Relaxed structures: TiSeTe

Sheets with different numbers of (0001) layers were taken from layered TiSeTe, stacked as in the bulk. Each sheet stands free in vacuum, and its atoms and in-plane lattice relaxed.

A sheet of TiSeTe (P3m1), 5 layers, relaxed in PBE+D3(BJ) (VASP):
15
Lattice="3.5775 0 0 -1.7887 3.0982 0 0 0 41.1183" pbc="T T F"
Se 1.789 1.033 6.426
Ti 0 0 7.881
Te 0 2.065 9.735
Se 1.789 1.033 12.676
Ti 0 0 14.129
Te 0 2.065 15.977
Se 1.789 1.033 18.908
Ti 0 0 20.36
Te 0 2.065 22.209
Se 1.789 1.033 25.141
Ti 0 0 26.594
Te 0 2.065 28.443
Se 1.789 1.033 31.391
Ti 0 0 32.839
Te 0 2.065 34.705
